Trigonal Sr4Ga2Al from first principles

This crystal was built from Ca4Ga2Al (R-3m) by replacing Ca by Sr.

How was it computed?
r2SCAN: meta-GGA DFT, gave the structure
HSE06: hybrid DFT, relaxed for itself

Computing times, on virtual CPUs of a shared AMD EPYC server
Method | k-points | One run
r2SCAN | 9×9×9 | 83 s on 1 CPU
r2SCAN+SOC | 9×9×9 | 2 min on 2 CPUs
HSE06 | 7×7×7 | 42 s on 8 CPUs
One run is the wall time to compute the 7-atom cell from scratch, at fixed geometry with those k-points, plus any analysis of its bands, orbitals and charges, which differs between methods.

The resistivity is only the part that phonons cause in a perfect, ordered crystal, by the Boltzmann equation with harmonic phonons and no thermal expansion. In tests, half of 74 compounds measured 1.1 to 2 times r2SCAN's value, or 1.2 to 2.1 times PBEsol's, in part from their defects. A quarter measured more, carbides often several times as much, and a few about a third less than was computed. With a mean free path under about 3 nm a real metal's resistivity begins to saturate. That is left out, and may be why PBEsol puts titanium's and vanadium's about 25% high. Vanadium's is 60% high in r2SCAN, which makes its coupling too strong. The mean over directions is the inverse of the mean conductivity, and is near a polycrystal's value. HSE06 tends to make a metal's bands too wide and its moments too large, so a GGA is often nearer to measurement.

What does the calculation predict?
Method | Formation energy (eV/atom) | Volume per atom (Å³) | Resistivity from phonons at 300 K (mean over directions), in μΩ cm
r2SCAN | −0.252 | 33.85 | 83
HSE06 | −0.197 | 34.29 | n/a

It has no band gap in r2SCAN. It has none in HSE06 either. PBEsol in a DFT program disagrees on the resistivity from phonons at 300 K (mean over directions), giving 117 μΩ cm.

What is known of its stability?
At 0 K, r2SCAN finds no imaginary vibration in a supercell of 56 atoms, though the machine-learned potential SevenNet-0 finds it unstable, with imaginary vibration at the zone centre (down to 31i cm⁻¹).

Where are the atoms?
The crystal is trigonal (R-3m). Its primitive cell in JSON:
{"lattice_angstrom": [[5.5049, 0.0, 0.0], [-2.7525, -4.7674, 0.0], [0.0, 3.1783, -9.0274]], "species": ["Al", "Sr", "Sr", "Sr", "Sr", "Ga", "Ga"], "fractional": [[0.0, 0.0, 0.0], [0.8752, 0.7504, 0.6255], [0.1248, 0.2496, 0.3745], [0.6243, 0.2486, 0.8729], [0.3757, 0.7514, 0.1271], [0.747, 0.4941, 0.2411], [0.253, 0.5059, 0.7589]]}